Relaxed structures: Na2Se

A uniaxial stress strained Na2Se along [001]. Positive strain is tensile. The atoms and the rest of the lattice relaxed, so that the only stress is the imposed one.

Na2Se (Fm-3m), relaxed in rSCAN (VASP):
{"group": "Fm-3m", "cell": {"a": 6.783}, "sites": [["Na", "8c", 0.25, 0.25, 0.25], ["Se", "4a", 0, 0, 0]]}

Na2Se (Fm-3m), -3% uniaxial strain along [001], relaxed in PBEsol (GPAW):
{"group": "I4/mmm", "cell": {"a": 4.825, "c": 6.568}, "sites": [["Na", "4d", 0, 0.5, 0.25], ["Se", "2a", 0, 0, 0]]}

Na2Se (Fm-3m), -3% uniaxial strain along [001], relaxed in LDA (VASP):
{"group": "I4/mmm", "cell": {"a": 4.735, "c": 6.444}, "sites": [["Na", "4d", 0, 0.5, 0.25], ["Se", "2a", 0, 0, 0]]}

Na2Se (Fm-3m), -3% uniaxial strain along [001], relaxed in rSCAN (VASP):
{"group": "I4/mmm", "cell": {"a": 4.827, "c": 6.581}, "sites": [["Na", "4d", 0, 0.5, 0.25], ["Se", "2a", 0, 0, 0]]}

Na2Se (Fm-3m), -1.5% uniaxial strain along [001], relaxed in PBEsol (GPAW):
{"group": "I4/mmm", "cell": {"a": 4.806, "c": 6.669}, "sites": [["Na", "4d", 0, 0.5, 0.25], ["Se", "2a", 0, 0, 0]]}

Na2Se (Fm-3m), -1.5% uniaxial strain along [001], relaxed in LDA (VASP):
{"group": "I4/mmm", "cell": {"a": 4.716, "c": 6.543}, "sites": [["Na", "4d", 0, 0.5, 0.25], ["Se", "2a", 0, 0, 0]]}

Na2Se (Fm-3m), -1.5% uniaxial strain along [001], relaxed in rSCAN (VASP):
{"group": "I4/mmm", "cell": {"a": 4.818, "c": 6.682}, "sites": [["Na", "4d", 0, 0.5, 0.25], ["Se", "2a", 0, 0, 0]]}

Na2Se (Fm-3m), +1.5% uniaxial strain along [001], relaxed in PBEsol (GPAW):
{"group": "I4/mmm", "cell": {"a": 4.77, "c": 6.873}, "sites": [["Na", "4d", 0, 0.5, 0.25], ["Se", "2a", 0, 0, 0]]}

Na2Se (Fm-3m), +1.5% uniaxial strain along [001], relaxed in LDA (VASP):
{"group": "I4/mmm", "cell": {"a": 4.679, "c": 6.743}, "sites": [["Na", "4d", 0, 0.5, 0.25], ["Se", "2a", 0, 0, 0]]}

Na2Se (Fm-3m), +1.5% uniaxial strain along [001], relaxed in rSCAN (VASP):
{"group": "I4/mmm", "cell": {"a": 4.779, "c": 6.886}, "sites": [["Na", "4d", 0, 0.5, 0.25], ["Se", "2a", 0, 0, 0]]}

Na2Se (Fm-3m), +3% uniaxial strain along [001], relaxed in PBEsol (GPAW):
{"group": "I4/mmm", "cell": {"a": 4.754, "c": 6.974}, "sites": [["Na", "4d", 0, 0.5, 0.25], ["Se", "2a", 0, 0, 0]]}

Na2Se (Fm-3m), +3% uniaxial strain along [001], relaxed in LDA (VASP):
{"group": "I4/mmm", "cell": {"a": 4.661, "c": 6.842}, "sites": [["Na", "4d", 0, 0.5, 0.25], ["Se", "2a", 0, 0, 0]]}

Na2Se (Fm-3m), +3% uniaxial strain along [001], relaxed in rSCAN (VASP):
{"group": "I4/mmm", "cell": {"a": 4.761, "c": 6.988}, "sites": [["Na", "4d", 0, 0.5, 0.25], ["Se", "2a", 0, 0, 0]]}

Na2Se (Fm-3m), +3% uniaxial strain along [001], other dimensions held, relaxed in PBEsol (GPAW):
{"group": "I4/mmm", "cell": {"a": 4.788, "c": 6.974}, "sites": [["Na", "4d", 0, 0.5, 0.25], ["Se", "2a", 0, 0, 0]]}

Na2Se (Fm-3m), +3% uniaxial strain along [001], other dimensions held, relaxed in LDA (VASP):
{"group": "I4/mmm", "cell": {"a": 4.697, "c": 6.842}, "sites": [["Na", "4d", 0, 0.5, 0.25], ["Se", "2a", 0, 0, 0]]}

Na2Se (Fm-3m), +3% uniaxial strain along [001], other dimensions held, relaxed in rSCAN (VASP):
{"group": "I4/mmm", "cell": {"a": 4.797, "c": 6.988}, "sites": [["Na", "4d", 0, 0.5, 0.25], ["Se", "2a", 0, 0, 0]]}
